Relaxed structures: Nb4C2PS

One point defect at a time was put into strained Nb4C2PS: C vacancy; S-on-P antisite; S vacancy. The perfect cell has 32 atoms. Its lattice was held, and the atoms relaxed.

Nb4C2PS (P-6m2), under +2.4% of biaxial strain in the (0001) plane, relaxed in PBE:
{"group": "P-6m2", "cell": {"a": 3.382, "c": 11.39}, "sites": [["C", "2h", "1/3", "2/3", 0.2494], ["Nb", "2g", 0, 0, 0.1562], ["Nb", "2i", "2/3", "1/3", 0.3493], ["P", "1b", 0, 0, 0.5], ["S", "1e", "2/3", "1/3", 0]]}

A neutral C vacancy in Nb4C2PS (P-6m2), under +2.4% of biaxial strain in the (0001) plane, 32-atom cell, relaxed in PBE:
{"group": "P3m1", "cell": {"a": 6.764, "c": 11.39}, "sites": [["C", "1a", 0, 0, 0.2479], ["C", "3d", 0.0004, 0.5002, 0.7507], ["C", "3d", 0.5, 0.0001, 0.2495], ["Nb", "1b", "1/3", "2/3", 0.349], ["Nb", "1b", "1/3", "2/3", 0.6522], ["Nb", "1c", "2/3", "1/3", 0.1545], ["Nb", "1c", "2/3", "1/3", 0.8451], ["Nb", "3d", 0.1652, 0.3304, 0.8497], ["Nb", "3d", 0.1682, 0.3363, 0.1544], ["Nb", "3d", 0.3345, 0.1673, 0.3488], ["Nb", "3d", 0.3389, 0.1695, 0.6485], ["P", "1c", "2/3", "1/3", 0.5026], ["P", "3d", 0.1651, 0.3301, 0.501], ["S", "1b", "1/3", "2/3", 0.9929], ["S", "3d", 0.3315, 0.1658, 0.9991]]}

A neutral S-on-P antisite in Nb4C2PS (P-6m2), under +2.4% of biaxial strain in the (0001) plane, 32-atom cell, relaxed in PBE:
{"group": "P-6m2", "cell": {"a": 6.764, "c": 11.39}, "sites": [["C", "2g", 0, 0, 0.2498], ["C", "6n", 0.5, 0.0001, 0.2496], ["Nb", "2h", "1/3", "2/3", 0.3489], ["Nb", "2i", "2/3", "1/3", 0.1577], ["Nb", "6n", 0.1659, 0.3318, 0.1562], ["Nb", "6n", 0.3278, 0.1639, 0.3483], ["P", "3k", 0.1664, 0.3327, 0.5], ["S", "1c", "1/3", "2/3", 0], ["S", "1f", "2/3", "1/3", 0.5], ["S", "3j", 0.3333, 0.1667, 0]]}

A neutral S vacancy in Nb4C2PS (P-6m2), under +2.4% of biaxial strain in the (0001) plane, 32-atom cell, relaxed in PBE:
{"group": "P-6m2", "cell": {"a": 6.764, "c": 11.39}, "sites": [["C", "2i", "2/3", "1/3", 0.2498], ["C", "6n", 0.1649, 0.3298, 0.2462], ["Nb", "2g", 0, 0, 0.3461], ["Nb", "2h", "1/3", "2/3", 0.1551], ["Nb", "6n", 0.0021, 0.5011, 0.3504], ["Nb", "6n", 0.342, 0.171, 0.1533], ["P", "1d", "1/3", "2/3", 0.5], ["P", "3k", 0.3318, 0.1659, 0.5], ["S", "3j", 0.5009, 0.0017, 0]]}
